Relaxed structures: Ni15Sn4Sb

The amount of Zn in Ni15Sn4Sb was varied, by putting it in place of one Ni atom (site 5 of 6) in cells of 40 and 20 atoms. In each cell the atoms and the lattice relaxed.

Ni15Sn4Sb (P4/mmm), relaxed in PBEsol (our DFT code):
{"group": "P4/mmm", "cell": {"a": 3.677, "c": 18.378}, "sites": [["Ni", "1a", 0, 0, 0], ["Ni", "2e", 0, 0.5, 0.5], ["Ni", "2g", 0, 0, 0.1985], ["Ni", "2g", 0, 0, 0.3996], ["Ni", "4i", 0, 0.5, 0.0991], ["Ni", "4i", 0, 0.5, 0.2998], ["Sb", "1c", 0.5, 0.5, 0], ["Sn", "2h", 0.5, 0.5, 0.2009], ["Sn", "2h", 0.5, 0.5, 0.4002]]}

Ni15Sn4Sb (P4/mmm), relaxed in HSE06 (our DFT code):
{"group": "P4/mmm", "cell": {"a": 3.683, "c": 18.405}, "sites": [["Ni", "1a", 0, 0, 0], ["Ni", "2e", 0, 0.5, 0.5], ["Ni", "2g", 0, 0, 0.1982], ["Ni", "2g", 0, 0, 0.3995], ["Ni", "4i", 0, 0.5, 0.0987], ["Ni", "4i", 0, 0.5, 0.2997], ["Sb", "1c", 0.5, 0.5, 0], ["Sn", "2h", 0.5, 0.5, 0.201], ["Sn", "2h", 0.5, 0.5, 0.4003]]}

Ni15Sn4Sb (P4/mmm), relaxed in LDA (CP2K):
{"group": "P4/mmm", "cell": {"a": 3.643, "c": 18.204}, "sites": [["Ni", "1a", 0, 0, 0], ["Ni", "2e", 0, 0.5, 0.5], ["Ni", "2g", 0, 0, 0.199], ["Ni", "2g", 0, 0, 0.3998], ["Ni", "4i", 0, 0.5, 0.0997], ["Ni", "4i", 0, 0.5, 0.3001], ["Sb", "1c", 0.5, 0.5, 0], ["Sn", "2h", 0.5, 0.5, 0.2014], ["Sn", "2h", 0.5, 0.5, 0.4004]]}

Zn substituting for Ni (site 5 of 6) in Ni15Sn4Sb (P4/mmm), 3.33% Zn, relaxed in r2SCAN (our DFT code):
40
Lattice="-3.7127 3.675 0 -3.7127 -3.675 0 3.7127 0 18.5379" pbc="T T T"
Ni -3.713 -3.607 0.001
Ni -3.713 -0.068 0.001
Ni -5.569 0 1.835
Ni -1.856 0 1.835
Ni -3.713 1.837 1.832
Zn -3.713 -1.837 1.881
Ni -3.713 -0.068 3.7
Ni 0 0.068 3.7
Sn -1.76 -1.837 3.789
Sn -1.953 1.837 3.789
Ni -3.713 -1.837 5.566
Ni -5.569 0 5.59
Ni -1.856 0 5.59
Ni -3.713 1.837 5.636
Sn -1.872 -1.837 7.45
Ni -3.713 0.002 7.426
Ni 0 -0.002 7.426
Sn -1.841 1.837 7.45
Ni 0 -1.837 9.274
Ni -1.856 0 9.28
Ni 1.856 0 9.28
Ni 0 1.837 9.286
Sn -1.855 -1.837 11.119
Ni -3.713 0 11.126
Ni 0 0 11.126
Sn -1.857 1.837 11.119
Ni 0 -1.837 12.962
Ni -1.856 0 12.965
Ni 1.856 0 12.965
Ni 0 1.837 12.971
Sn -1.845 -1.837 14.786
Ni -3.713 0 14.83
Ni 0 0 14.83
Sn -1.867 1.837 14.786
Ni 0 1.837 16.63
Ni 0 -1.837 16.681
Ni -1.856 0 16.667
Ni 1.856 0 16.667
Sb -1.772 1.837 18.457
Sb 1.772 1.837 18.457

Zn substituting for Ni (site 5 of 6) in Ni15Sn4Sb (P4/mmm), 3.33% Zn, relaxed in PBEsol (our DFT code):
40
Lattice="-3.7013 3.6636 0 -3.7013 -3.6636 0 3.7013 0 18.4804" pbc="T T T"
Ni -3.701 -3.595 0.001
Ni -3.701 -0.069 0.001
Ni -5.552 0 1.829
Ni -1.851 0 1.829
Ni -3.701 1.832 1.826
Zn -3.701 -1.832 1.874
Ni -3.701 -0.065 3.687
Ni 0 0.065 3.687
Sn -1.757 -1.832 3.775
Sn -1.945 1.832 3.775
Ni -3.701 -1.832 5.547
Ni -5.552 0 5.572
Ni -1.851 0 5.572
Ni -3.701 1.832 5.617
Sn -1.866 -1.832 7.426
Ni -3.701 0.002 7.402
Ni 0 -0.002 7.402
Sn -1.835 1.832 7.426
Ni 0 -1.832 9.245
Ni -1.851 0 9.251
Ni 1.851 0 9.251
Ni 0 1.832 9.257
Sn -1.85 -1.832 11.085
Ni -3.701 0 11.092
Ni 0 0 11.092
Sn -1.852 1.832 11.085
Ni 0 -1.832 12.922
Ni -1.851 0 12.926
Ni 1.851 0 12.926
Ni 0 1.832 12.931
Sn -1.839 -1.832 14.742
Sn -1.862 1.832 14.742
Ni -3.701 0 14.786
Ni 0 0 14.786
Ni 0 -1.832 16.632
Ni -1.851 0 16.617
Ni 1.851 0 16.617
Ni 0 1.832 16.579
Sb -1.766 1.832 18.401
Sb 1.766 1.832 18.401

Zn substituting for Ni (site 5 of 6) in Ni15Sn4Sb (P4/mmm), 6.67% Zn, relaxed in r2SCAN (our DFT code):
20
Lattice="3.7065 0 0 0 3.6765 0 0 0 18.7322" pbc="T T T"
Ni 1.853 0 1.845
Zn 0 1.838 1.9
Ni 0 0 3.787
Sn 1.853 1.838 3.908
Ni 1.853 0 5.696
Ni 0 1.838 5.714
Ni 0 0 7.541
Sn 1.853 1.838 7.562
Ni 1.853 0 9.393
Ni 0 1.838 9.395
Ni 0 0 11.241
Sn 1.853 1.838 11.235
Ni 1.853 0 13.084
Ni 0 1.838 13.083
Ni 0 0 14.941
Sn 1.853 1.838 14.909
Ni 1.853 0 16.788
Ni 0 1.838 16.772
Sb 1.853 1.838 18.569
Ni 0 0 18.688

Zn substituting for Ni (site 5 of 6) in Ni15Sn4Sb (P4/mmm), 6.67% Zn, relaxed in PBEsol (our DFT code):
20
Lattice="3.6954 0 0 0 3.6649 0 0 0 18.6651" pbc="T T T"
Ni 1.848 0 1.838
Zn 0 1.832 1.892
Ni 0 0 3.771
Sn 1.848 1.832 3.891
Ni 1.848 0 5.674
Ni 0 1.832 5.69
Ni 0 0 7.512
Sn 1.848 1.832 7.534
Ni 1.848 0 9.359
Ni 0 1.832 9.36
Ni 0 0 11.202
Sn 1.848 1.832 11.195
Ni 1.848 0 13.038
Ni 0 1.832 13.037
Ni 0 0 14.891
Sn 1.848 1.832 14.858
Ni 1.848 0 16.73
Ni 0 1.832 16.716
Sb 1.848 1.832 18.505
Ni 0 0 18.623

Zn substituting for Ni (site 5 of 6) in Ni15Sn4Sb (P4/mmm), 6.67% Zn, relaxed in HSE06 (our DFT code):
20
Lattice="3.6985 0 0 0 3.6712 0 0 0 18.763" pbc="T T T"
Ni 1.849 0 1.838
Zn 0 1.836 1.896
Ni 0 0 3.785
Sn 1.849 1.836 3.947
Ni 1.849 0 5.717
Ni 0 1.836 5.74
Ni 0 0 7.563
Sn 1.849 1.836 7.591
Ni 1.849 0 9.413
Ni 0 1.836 9.416
Ni 0 0 11.261
Sn 1.849 1.836 11.255
Ni 1.849 0 13.104
Ni 0 1.836 13.101
Sn 1.849 1.836 14.923
Ni 0 0 14.957
Ni 1.849 0 16.813
Ni 0 1.836 16.785
Sb 1.849 1.836 18.566
Ni 0 0 18.722

Zn substituting for Ni (site 5 of 6) in Ni15Sn4Sb (P4/mmm), 6.67% Zn, relaxed in LDA (CP2K):
20
Lattice="3.6611 0 0 0 3.6322 0 0 0 18.4792" pbc="T T T"
Ni 1.831 0 1.83
Zn 0 1.816 1.884
Ni 0 0 3.739
Sn 1.831 1.816 3.861
Ni 1.831 0 5.62
Ni 0 1.816 5.637
Ni 0 0 7.436
Sn 1.831 1.816 7.461
Ni 1.831 0 9.265
Ni 0 1.816 9.266
Ni 0 0 11.087
Sn 1.831 1.816 11.08
Ni 1.831 0 12.902
Ni 0 1.816 12.902
Ni 0 0 14.737
Sn 1.831 1.816 14.701
Ni 0 1.816 16.542
Ni 1.831 0 16.554
Sb 1.831 1.816 18.326
Ni 0 0 18.44
